Relaxed structures: SnGeSi8

In SnGeSi8, every Sn atom was replaced by C or Pb. Each began in the structure of SnGeSi8, and the atoms and the lattice relaxed within its symmetry.

SnGeSi8 (R3m), relaxed in r2SCAN:
{"group": "R3m", "cell": {"a": 3.94, "c": 48.418}, "sites": [["Ge", "3a", 0, 0, 0.952], ["Si", "3a", 0, 0, 0.097], ["Si", "3a", 0, 0, 0.1453], ["Si", "3a", 0, 0, 0.3019], ["Si", "3a", 0, 0, 0.3505], ["Si", "3a", 0, 0, 0.5536], ["Si", "3a", 0, 0, 0.6994], ["Si", "3a", 0, 0, 0.7481], ["Si", "3a", 0, 0, 0.9023], ["Sn", "3a", 0, 0, 0.5]]}

SnGeSi8 (R3m), relaxed in PBEsol:
{"group": "R3m", "cell": {"a": 3.929, "c": 48.331}, "sites": [["Ge", "3a", 0, 0, 0.9521], ["Si", "3a", 0, 0, 0.0967], ["Si", "3a", 0, 0, 0.1451], ["Si", "3a", 0, 0, 0.3019], ["Si", "3a", 0, 0, 0.3505], ["Si", "3a", 0, 0, 0.5537], ["Si", "3a", 0, 0, 0.6993], ["Si", "3a", 0, 0, 0.748], ["Si", "3a", 0, 0, 0.9024], ["Sn", "3a", 0, 0, 0.5002]]}

CGeSi8 (R3m), relaxed in r2SCAN:
{"group": "R3m", "cell": {"a": 3.729, "c": 45.922}, "sites": [["C", "3a", 0, 0, 0.4989], ["Ge", "3a", 0, 0, 0.0533], ["Si", "3a", 0, 0, 0.1053], ["Si", "3a", 0, 0, 0.2469], ["Si", "3a", 0, 0, 0.2981], ["Si", "3a", 0, 0, 0.4573], ["Si", "3a", 0, 0, 0.6497], ["Si", "3a", 0, 0, 0.7007], ["Si", "3a", 0, 0, 0.8444], ["Si", "3a", 0, 0, 0.8955]]}

CGeSi8 (R3m), relaxed in PBEsol:
{"group": "R3m", "cell": {"a": 3.714, "c": 45.914}, "sites": [["C", "3a", 0, 0, 0.4992], ["Ge", "3a", 0, 0, 0.0536], ["Si", "3a", 0, 0, 0.1054], ["Si", "3a", 0, 0, 0.2468], ["Si", "3a", 0, 0, 0.2979], ["Si", "3a", 0, 0, 0.4576], ["Si", "3a", 0, 0, 0.6496], ["Si", "3a", 0, 0, 0.7005], ["Si", "3a", 0, 0, 0.8442], ["Si", "3a", 0, 0, 0.8952]]}

PbGeSi8 (R3m), relaxed in PBEsol:
{"group": "R3m", "cell": {"a": 3.936, "c": 48.762}, "sites": [["Ge", "3a", 0, 0, 0.0471], ["Pb", "3a", 0, 0, 0.499], ["Si", "3a", 0, 0, 0.0965], ["Si", "3a", 0, 0, 0.2529], ["Si", "3a", 0, 0, 0.3013], ["Si", "3a", 0, 0, 0.4446], ["Si", "3a", 0, 0, 0.6496], ["Si", "3a", 0, 0, 0.6977], ["Si", "3a", 0, 0, 0.8567], ["Si", "3a", 0, 0, 0.9045]]}
